Relaxed structures: Ga2AlAs3

One point defect at a time was put into Ga2AlAs3: Al vacancy (site 1 of 2); Al-on-Ga antisite (site 2 of 4); Li interstitial. The perfect cell has 36 atoms. Its lattice was held, and the atoms relaxed.

Ga2AlAs3 (P3m1), relaxed in PBE (GPAW):
{"group": "P3m1", "cell": {"a": 4.059, "c": 20.052}, "sites": [["Al", "1b", "1/3", "2/3", 0.1669], ["Al", "1c", "2/3", "1/3", 0.3325], ["As", "1b", "1/3", "2/3", 0.2913], ["As", "1b", "1/3", "2/3", 0.6243], ["As", "1b", "1/3", "2/3", 0.9586], ["As", "1c", "2/3", "1/3", 0.1259], ["As", "1c", "2/3", "1/3", 0.4568], ["As", "1c", "2/3", "1/3", 0.7914], ["Ga", "1b", "1/3", "2/3", 0.4994], ["Ga", "1b", "1/3", "2/3", 0.8336], ["Ga", "1c", "2/3", "1/3", 0.0009], ["Ga", "1c", "2/3", "1/3", 0.6664]]}

A neutral Al vacancy (site 1 of 2) in Ga2AlAs3 (P3m1), 36-atom cell, relaxed in PBE (GPAW):
{"group": "P31m", "cell": {"a": 7.031, "c": 20.052}, "sites": [["Al", "2b", "1/3", "2/3", 0.67], ["Al", "3c", 0, 0.6693, 0.8283], ["As", "1a", 0, 0, 0.2081], ["As", "1a", 0, 0, 0.5568], ["As", "1a", 0, 0, 0.8736], ["As", "2b", "1/3", "2/3", 0.2096], ["As", "2b", "1/3", "2/3", 0.5445], ["As", "2b", "1/3", "2/3", 0.8707], ["As", "3c", 0, 0.6655, 0.0404], ["As", "3c", 0, 0.6689, 0.3779], ["As", "3c", 0, 0.6926, 0.7045], ["Ga", "1a", 0, 0, 0.3337], ["Ga", "1a", 0, 0, 0.998], ["Ga", "2b", "1/3", "2/3", 0.3358], ["Ga", "2b", "1/3", "2/3", 0.9962], ["Ga", "3c", 0, 0.6656, 0.1659], ["Ga", "3c", 0, 0.6768, 0.5048]]}

A neutral Al-on-Ga antisite (site 2 of 4) in Ga2AlAs3 (P3m1), 36-atom cell, relaxed in PBE (GPAW):
{"group": "P31m", "cell": {"a": 7.031, "c": 20.052}, "sites": [["Al", "1a", 0, 0, 0.5008], ["Al", "1a", 0, 0, 0.8331], ["Al", "2b", "1/3", "2/3", 0.833], ["Al", "3c", 0, 0.3333, 0.6673], ["As", "1a", 0, 0, 0.0414], ["As", "1a", 0, 0, 0.3765], ["As", "1a", 0, 0, 0.7088], ["As", "2b", "1/3", "2/3", 0.0415], ["As", "2b", "1/3", "2/3", 0.3758], ["As", "2b", "1/3", "2/3", 0.7086], ["As", "3c", 0, 0.3318, 0.5429], ["As", "3c", 0, 0.3332, 0.2087], ["As", "3c", 0, 0.3334, 0.8741], ["Ga", "1a", 0, 0, 0.1664], ["Ga", "2b", "1/3", "2/3", 0.1665], ["Ga", "2b", "1/3", "2/3", 0.5007], ["Ga", "3c", 0, 0.3329, 0.3337], ["Ga", "3c", 0, 0.3334, 0.9991]]}

A neutral Li interstitial in Ga2AlAs3 (P3m1), 36-atom cell, relaxed in PBE (GPAW):
{"group": "P31m", "cell": {"a": 7.031, "c": 20.052}, "sites": [["Al", "3c", 0, 0.3333, 0.8316], ["Al", "3c", 0, 0.6667, 0.6669], ["As", "3c", 0, 0.3334, 0.708], ["As", "3c", 0, 0.3341, 0.3761], ["As", "3c", 0, 0.3364, 0.0411], ["As", "3c", 0, 0.6666, 0.8726], ["As", "3c", 0, 0.6669, 0.5431], ["As", "3c", 0, 0.6768, 0.2099], ["Ga", "3c", 0, 0.3337, 0.5013], ["Ga", "3c", 0, 0.3498, 0.1679], ["Ga", "3c", 0, 0.6678, 0.3359], ["Ga", "3c", 0, 0.6691, 0.9968], ["Li", "1a", 0, 0, 0.1067]]}
